Relaxed structures: HfSn2S2Se4

In a sheet of HfSn2S2Se4, one S atom in 6 was replaced by N or As. All runs used one cell of 27 atoms, in which the atoms and the in-plane lattice relaxed.

A sheet of HfSn2S2Se4, relaxed in r2SCAN:
27
Lattice="2.111 -11.0847 0 8.6034 7.3819 0 0 0 16.2084" pbc="T T F"
Se 3.57 -6.978 6.506
Se 2.866 -3.283 6.506
Se 9.297 -2.058 6.539
Se 2.163 0.412 6.506
Se 8.593 1.637 6.539
Se 7.89 5.331 6.539
S 6.452 -4.515 6.685
S 5.749 -0.82 6.685
S 5.045 2.875 6.685
Hf 1.407 -7.39 8.104
Sn 7.817 -6.169 8.128
Sn 4.305 -4.924 8.08
Hf 0.704 -3.695 8.104
Sn 7.113 -2.474 8.128
Sn 3.601 -1.229 8.08
Hf 0 0 8.104
Sn 6.41 1.221 8.128
Sn 2.898 2.466 8.08
S 5.669 -6.578 9.523
S 4.966 -2.883 9.523
S 4.262 0.812 9.523
Se 2.825 -9.034 9.669
Se 2.121 -5.339 9.669
Se 8.552 -4.115 9.702
Se 1.418 -1.644 9.669
Se 7.848 -0.42 9.702
Se 7.144 3.275 9.702

A sheet of HfSn2S2Se4, relaxed in PBEsol:
27
Lattice="2.0908 -10.9786 0 8.5239 7.3117 0 0 0 16.2084" pbc="T T F"
Se 3.526 -6.913 6.493
Se 2.829 -3.253 6.493
Se 9.227 -2.035 6.525
Se 2.132 0.406 6.493
Se 8.53 1.624 6.525
Se 7.833 5.284 6.525
S 6.397 -4.47 6.674
S 5.7 -0.811 6.674
S 5.003 2.849 6.674
Hf 1.394 -7.319 8.104
Sn 7.752 -6.108 8.128
Sn 4.257 -4.878 8.081
Hf 0.697 -3.66 8.104
Sn 7.055 -2.449 8.128
Sn 3.56 -1.218 8.081
Hf 0 0 8.104
Sn 6.358 1.211 8.128
Sn 2.863 2.441 8.081
S 5.611 -6.516 9.534
S 4.914 -2.856 9.534
S 4.217 0.803 9.534
Se 2.782 -8.951 9.683
Se 2.085 -5.291 9.683
Se 8.482 -4.073 9.715
Se 1.388 -1.632 9.683
Se 7.785 -0.413 9.715
Se 7.089 3.246 9.715

A sheet of HfSn2S2Se4, relaxed in r2SCAN+D3(BJ):
27
Lattice="2.1031 -11.0431 0 8.5637 7.3527 0 0 0 16.2084" pbc="T T F"
Se 3.555 -6.952 6.502
Se 2.854 -3.271 6.502
Se 9.256 -2.052 6.534
Se 2.153 0.41 6.502
Se 8.555 1.629 6.534
Se 7.854 5.31 6.534
S 6.424 -4.498 6.681
S 5.723 -0.817 6.681
S 5.022 2.864 6.681
Hf 1.402 -7.362 8.104
Sn 7.784 -6.147 8.127
Sn 4.285 -4.906 8.081
Hf 0.701 -3.681 8.104
Sn 7.083 -2.466 8.127
Sn 3.584 -1.225 8.081
Hf 0 0 8.104
Sn 6.382 1.215 8.127
Sn 2.883 2.456 8.081
S 5.645 -6.554 9.527
S 4.944 -2.873 9.527
S 4.243 0.808 9.527
Se 2.813 -9.001 9.674
Se 2.112 -5.32 9.674
Se 8.513 -4.1 9.706
Se 1.411 -1.639 9.674
Se 7.812 -0.419 9.706
Se 7.111 3.262 9.706

N substituting for S in a sheet of HfSn2S2Se4, 1 in 6, relaxed in r2SCAN:
27
Lattice="2.059 -10.8113 0 8.7011 7.2588 0 0 0 16.2084" pbc="T T F"
Se 3.567 -6.826 6.512
Se 2.841 -3.193 6.527
Se 9.34 -1.956 6.478
Se 2.181 0.452 6.512
Se 8.642 1.643 6.499
Se 7.955 5.252 6.499
S 6.426 -4.411 6.636
S 5.728 -0.743 6.636
N 5.202 2.858 7.177
Sn 3.264 2.489 7.882
Sn 6.376 1.341 8.049
Sn 5.736 4.701 8.049
Hf 2.07 -10.776 8.129
Hf 1.396 -7.236 8.129
Sn 4.319 -4.783 8.105
Sn 7.126 -2.377 8.056
Sn 3.631 -1.172 8.105
Hf 9.338 3.646 8.092
S 5.611 -6.41 9.546
S 5.018 -2.779 9.534
S 4.235 0.816 9.546
Se 8.56 -4.054 9.616
Se 7.844 -0.291 9.616
Se 2.594 -8.842 9.744
Se 2.114 -5.202 9.681
Se 1.426 -1.592 9.681
Se 7.342 3.265 9.776

N substituting for S in a sheet of HfSn2S2Se4, 1 in 6, relaxed in PBEsol:
27
Lattice="2.0376 -10.699 0 8.6315 7.1874 0 0 0 16.2084" pbc="T T F"
Se 3.531 -6.735 6.495
Se 2.814 -3.16 6.527
Se 9.274 -1.93 6.457
Se 2.167 0.429 6.495
Se 8.57 1.615 6.47
Se 7.885 5.215 6.47
S 6.365 -4.341 6.653
S 5.682 -0.756 6.653
N 5.162 2.831 7.144
Sn 3.224 2.462 7.871
Sn 6.321 1.323 8.05
Hf 9.244 3.608 8.049
Sn 5.686 4.66 8.05
Hf 2.059 -10.662 8.091
Hf 1.392 -7.159 8.091
Sn 4.273 -4.724 8.138
Sn 7.082 -2.347 8.108
Sn 3.595 -1.169 8.138
S 5.554 -6.36 9.564
Se 8.533 -4.038 9.631
S 4.987 -2.746 9.59
Se 7.81 -0.241 9.631
S 4.186 0.824 9.564
Se 2.073 -5.144 9.676
Se 1.396 -1.587 9.676
Se 2.519 -8.759 9.75
Se 7.317 3.241 9.78

N substituting for S in a sheet of HfSn2S2Se4, 1 in 6, relaxed in HSE06:
27
Lattice="2.0521 -10.775 0 8.6911 7.2381 0 0 0 16.2084" pbc="T T F"
Se 3.563 -6.801 6.516
Se 2.845 -3.18 6.534
Se 9.316 -1.948 6.48
Se 2.182 0.451 6.516
Se 8.63 1.64 6.493
Se 7.945 5.238 6.493
S 6.417 -4.389 6.649
S 5.722 -0.743 6.649
N 5.201 2.852 7.185
Sn 3.269 2.483 7.871
Sn 6.371 1.338 8.037
Sn 5.733 4.689 8.037
Hf 2.065 -10.738 8.132
Hf 1.394 -7.213 8.132
Sn 4.311 -4.767 8.107
Sn 7.114 -2.367 8.064
Sn 3.625 -1.166 8.107
Hf 9.329 3.638 8.095
S 5.597 -6.392 9.529
S 5.008 -2.768 9.525
S 4.224 0.818 9.529
Se 8.54 -4.053 9.611
Se 7.821 -0.275 9.611
Se 2.115 -5.184 9.688
Se 1.429 -1.585 9.688
Se 2.562 -8.817 9.764
Se 7.334 3.258 9.773

As substituting for S in a sheet of HfSn2S2Se4, 1 in 6, relaxed in r2SCAN:
27
Lattice="2.0877 -10.9624 0 8.7371 7.3439 0 0 0 16.2084" pbc="T T F"
Se 3.569 -6.861 6.495
Se 9.362 -2.004 6.495
Se 2.189 0.385 6.495
Se 8.754 1.693 6.484
As 5.131 2.871 6.523
Se 8.068 5.297 6.484
Se 2.894 -3.236 6.58
S 6.459 -4.416 6.71
S 5.775 -0.827 6.71
Hf 1.407 -7.288 7.992
Hf 0.022 -0.013 7.992
Sn 7.122 -2.43 8.135
Sn 3.001 2.465 8.102
Hf 9.389 3.681 8.091
Sn 7.819 -6.103 8.172
Sn 4.343 -4.852 8.158
Sn 3.647 -1.2 8.158
Sn 6.42 1.242 8.172
Se 2.842 -8.925 9.607
S 5.674 -6.449 9.627
Se 8.673 -4.046 9.643
S 5.025 -2.83 9.608
Se 7.97 -0.358 9.643
S 4.299 0.775 9.627
Se 2.11 -5.302 9.675
Se 1.406 -1.601 9.675
Se 7.352 3.293 9.761

As substituting for S in a sheet of HfSn2S2Se4, 1 in 6, relaxed in PBEsol:
27
Lattice="2.0643 -10.8394 0 8.6543 7.2644 0 0 0 16.2084" pbc="T T F"
Se 9.249 -1.983 6.445
Se 8.644 1.686 6.437
Se 7.971 5.223 6.437
Se 3.56 -6.782 6.468
Se 2.194 0.39 6.468
Se 2.874 -3.197 6.568
As 5.092 2.842 6.559
S 6.396 -4.378 6.732
S 5.716 -0.804 6.732
Hf 1.396 -7.205 7.905
Hf 0.026 -0.013 7.905
Hf 9.296 3.642 8.035
Sn 2.961 2.436 8.146
Sn 7.737 -6.033 8.235
Sn 4.285 -4.801 8.18
Sn 7.043 -2.403 8.165
Sn 3.597 -1.186 8.18
Sn 6.355 1.228 8.235
Se 2.78 -8.831 9.582
Se 8.648 -3.975 9.647
S 4.968 -2.798 9.649
Se 7.957 -0.351 9.647
S 5.608 -6.371 9.683
Se 2.05 -5.263 9.653
Se 1.348 -1.578 9.653
S 4.25 0.76 9.683
Se 7.343 3.27 9.787

As substituting for S in a sheet of HfSn2S2Se4, 1 in 6, relaxed in r2SCAN+D3(BJ):
27
Lattice="2.0796 -10.9196 0 8.6958 7.3139 0 0 0 16.2084" pbc="T T F"
Se 3.552 -6.835 6.491
Se 9.319 -1.997 6.49
Se 2.178 0.382 6.491
Se 8.708 1.684 6.483
As 5.103 2.858 6.517
Se 8.024 5.274 6.483
Se 2.88 -3.223 6.575
S 6.431 -4.4 6.704
S 5.75 -0.824 6.704
Hf 1.402 -7.261 7.996
Hf 0.022 -0.012 7.996
Sn 7.093 -2.421 8.133
Sn 2.987 2.455 8.106
Hf 9.346 3.666 8.095
Sn 7.789 -6.081 8.167
Sn 4.325 -4.834 8.156
Sn 3.632 -1.194 8.156
Sn 6.395 1.239 8.167
Se 2.829 -8.891 9.615
S 5.651 -6.425 9.629
Se 8.632 -4.031 9.648
S 5.002 -2.819 9.608
Se 7.933 -0.358 9.648
S 4.281 0.772 9.629
Se 2.103 -5.282 9.68
Se 1.401 -1.595 9.68
Se 7.314 3.279 9.766

As substituting for S in a sheet of HfSn2S2Se4, 1 in 6, relaxed in HSE06:
27
Lattice="2.0809 -10.9263 0 8.7285 7.3236 0 0 0 16.2084" pbc="T T F"
Se 3.575 -6.839 6.495
Se 9.333 -1.997 6.484
Se 2.198 0.39 6.495
Se 8.747 1.694 6.469
As 5.15 2.868 6.547
Se 8.064 5.282 6.469
Se 2.898 -3.222 6.583
S 6.447 -4.404 6.729
S 5.765 -0.819 6.729
Hf 1.399 -7.262 7.977
Hf 0.019 -0.016 7.977
Sn 7.102 -2.422 8.135
Sn 3.001 2.459 8.094
Hf 9.377 3.673 8.078
Sn 7.799 -6.082 8.202
Sn 4.331 -4.835 8.159
Sn 3.638 -1.196 8.159
Sn 6.404 1.239 8.202
Se 2.84 -8.895 9.596
S 5.652 -6.429 9.622
Se 8.658 -4.028 9.637
S 5.012 -2.82 9.599
Se 7.959 -0.356 9.637
S 4.281 0.772 9.622
Se 2.108 -5.287 9.673
Se 1.404 -1.592 9.673
Se 7.358 3.288 9.77
